Relaxed structures: Ga6PAs4Sb

In Ga6PAs4Sb, every Ga atom was replaced by Al or In. Each began in the structure of Ga6PAs4Sb, and the atoms and the lattice relaxed within its symmetry.

Ga6PAs4Sb (Pmm2), relaxed in OFR2 (VASP):
{"group": "Pmm2", "cell": {"a": 4.018, "b": 4.018, "c": 17.019}, "sites": [["As", "1b", 0, 0.5, 0.0714], ["As", "1b", 0, 0.5, 0.4249], ["As", "1b", 0, 0.5, 0.7537], ["As", "1c", 0.5, 0, 0.5893], ["Ga", "1a", 0, 0, 0.3429], ["Ga", "1a", 0, 0, 0.6717], ["Ga", "1a", 0, 0, 0.989], ["Ga", "1d", 0.5, 0.5, 0.1536], ["Ga", "1d", 0.5, 0.5, 0.5071], ["Ga", "1d", 0.5, 0.5, 0.8358], ["P", "1c", 0.5, 0, 0.9124], ["Sb", "1c", 0.5, 0, 0.2482]]}

Al6PAs4Sb (Pmm2), relaxed in PBEsol (VASP):
{"group": "Pmm2", "cell": {"a": 4.052, "b": 4.052, "c": 17.152}, "sites": [["Al", "1a", 0, 0, 0.0121], ["Al", "1a", 0, 0, 0.3277], ["Al", "1a", 0, 0, 0.6563], ["Al", "1d", 0.5, 0.5, 0.1639], ["Al", "1d", 0.5, 0.5, 0.4918], ["Al", "1d", 0.5, 0.5, 0.8481], ["As", "1b", 0, 0.5, 0.4098], ["As", "1c", 0.5, 0, 0.2458], ["As", "1c", 0.5, 0, 0.574], ["As", "1c", 0.5, 0, 0.9302], ["P", "1b", 0, 0.5, 0.088], ["Sb", "1b", 0, 0.5, 0.7522]]}

Al6PAs4Sb (Pmm2), relaxed in OFR2 (VASP):
{"group": "Pmm2", "cell": {"a": 4.04, "b": 4.04, "c": 17.117}, "sites": [["Al", "1a", 0, 0, 0.0119], ["Al", "1a", 0, 0, 0.3279], ["Al", "1a", 0, 0, 0.6563], ["Al", "1d", 0.5, 0.5, 0.1642], ["Al", "1d", 0.5, 0.5, 0.4919], ["Al", "1d", 0.5, 0.5, 0.8478], ["As", "1b", 0, 0.5, 0.4099], ["As", "1c", 0.5, 0, 0.246], ["As", "1c", 0.5, 0, 0.574], ["As", "1c", 0.5, 0, 0.9299], ["P", "1b", 0, 0.5, 0.088], ["Sb", "1b", 0, 0.5, 0.752]]}

In6PAs4Sb (Pmm2), relaxed in PBEsol (VASP):
{"group": "Pmm2", "cell": {"a": 4.338, "b": 4.338, "c": 18.341}, "sites": [["As", "1b", 0, 0.5, 0.0714], ["As", "1b", 0, 0.5, 0.4247], ["As", "1b", 0, 0.5, 0.7539], ["As", "1c", 0.5, 0, 0.5894], ["In", "1a", 0, 0, 0.3423], ["In", "1a", 0, 0, 0.6718], ["In", "1a", 0, 0, 0.989], ["In", "1d", 0.5, 0.5, 0.1536], ["In", "1d", 0.5, 0.5, 0.5072], ["In", "1d", 0.5, 0.5, 0.836], ["P", "1c", 0.5, 0, 0.9126], ["Sb", "1c", 0.5, 0, 0.248]]}

In6PAs4Sb (Pmm2), relaxed in OFR2 (VASP):
{"group": "Pmm2", "cell": {"a": 4.327, "b": 4.327, "c": 18.317}, "sites": [["As", "1b", 0, 0.5, 0.0716], ["As", "1b", 0, 0.5, 0.4248], ["As", "1b", 0, 0.5, 0.7536], ["As", "1c", 0.5, 0, 0.5893], ["In", "1a", 0, 0, 0.3424], ["In", "1a", 0, 0, 0.6716], ["In", "1a", 0, 0, 0.9894], ["In", "1d", 0.5, 0.5, 0.1538], ["In", "1d", 0.5, 0.5, 0.5072], ["In", "1d", 0.5, 0.5, 0.8356], ["P", "1c", 0.5, 0, 0.9126], ["Sb", "1c", 0.5, 0, 0.2481]]}

Al6PAs4Sb (Pmm2), held on the lattice of Ga6PAs4Sb, relaxed in r2SCAN (VASP):
{"group": "Pmm2", "cell": {"a": 4.039, "b": 4.039, "c": 17.111}, "sites": [["Al", "1a", 0, 0, 0.344], ["Al", "1a", 0, 0, 0.6721], ["Al", "1a", 0, 0, 0.988], ["Al", "1d", 0.5, 0.5, 0.1519], ["Al", "1d", 0.5, 0.5, 0.5082], ["Al", "1d", 0.5, 0.5, 0.8357], ["As", "1b", 0, 0.5, 0.0699], ["As", "1b", 0, 0.5, 0.4262], ["As", "1b", 0, 0.5, 0.754], ["As", "1c", 0.5, 0, 0.5901], ["P", "1c", 0.5, 0, 0.9119], ["Sb", "1c", 0.5, 0, 0.248]]}

Al6PAs4Sb (Pmm2), held on the lattice of Ga6PAs4Sb, relaxed in PBEsol (VASP):
{"group": "Pmm2", "cell": {"a": 4.032, "b": 4.032, "c": 17.074}, "sites": [["Al", "1a", 0, 0, 0.0122], ["Al", "1a", 0, 0, 0.3277], ["Al", "1a", 0, 0, 0.6562], ["Al", "1d", 0.5, 0.5, 0.1639], ["Al", "1d", 0.5, 0.5, 0.4918], ["Al", "1d", 0.5, 0.5, 0.8482], ["As", "1b", 0, 0.5, 0.4098], ["As", "1c", 0.5, 0, 0.2458], ["As", "1c", 0.5, 0, 0.574], ["As", "1c", 0.5, 0, 0.9303], ["P", "1b", 0, 0.5, 0.088], ["Sb", "1b", 0, 0.5, 0.7522]]}

Al6PAs4Sb (Pmm2), held on the lattice of Ga6PAs4Sb, relaxed in OFR2 (VASP):
{"group": "Pmm2", "cell": {"a": 4.018, "b": 4.018, "c": 17.02}, "sites": [["Al", "1a", 0, 0, 0.3438], ["Al", "1a", 0, 0, 0.6721], ["Al", "1a", 0, 0, 0.988], ["Al", "1d", 0.5, 0.5, 0.1521], ["Al", "1d", 0.5, 0.5, 0.5081], ["Al", "1d", 0.5, 0.5, 0.8358], ["As", "1b", 0, 0.5, 0.07], ["As", "1b", 0, 0.5, 0.426], ["As", "1b", 0, 0.5, 0.754], ["As", "1c", 0.5, 0, 0.5901], ["P", "1c", 0.5, 0, 0.9119], ["Sb", "1c", 0.5, 0, 0.248]]}
